Computed properties of LuCo2SnGe (I4mm)

This crystal was modelled from GdCo2SnGe (I4mm; itself made from GdCo2Ge2 by substitution) by replacing Gd by Lu.

How was it computed?
PBE: plane-wave DFT (VASP), gave the structure
PET-OMat-S: machine-learned potential, relaxed for itself

Computing times, on virtual CPUs of a shared server
Method | k-points | One run
PBE (VASP) | 10×10×10 | 33 s on 6 CPUs
PET-OMat-S | n/a | under 1 s on 1 CPU
One run is the wall time to compute the 5-atom cell from scratch, at fixed geometry with those k-points, plus any analysis of its bands, orbitals and charges, which differs between methods.

The density of states is a broadened average over interpolated bands, and can be 20% or more from the value at the Fermi level itself. The properties listed below are for a state with no moment on Co.

Where are the atoms?
data_LuCo2SnGe
_symmetry_space_group_name_H-M 'I4mm'
_symmetry_Int_Tables_number 107
_cell_length_a 4.005
_cell_length_b 4.005
_cell_length_c 10.799
_cell_angle_alpha 90
_cell_angle_beta 90
_cell_angle_gamma 90
loop_
_atom_site_label
_atom_site_fract_x
_atom_site_fract_y
_atom_site_fract_z
Co1 0 0.5 0.2345
Ge1 0 0 0.6282
Sn1 0 0 0.3762
Lu1 0 0 0.0266

What is known of its stability?
At 0 K, PET-OMat-S finds no imaginary vibration in a supercell of 40 atoms.

What does the calculation predict?
Property | Method and value
Formation energy (eV/atom) | PBE gives −0.377, PET-OMat-S gives −0.374
Volume per atom (Å³) | PBE gives 17.32, PET-OMat-S gives 17.31
Bulk modulus (GPa) | PET-OMat-S gives 107
Density of states at E_F (states/eV per atom) | PBE gives 0.58

It has no band gap in PBE, and the states at the Fermi level are mainly Co d.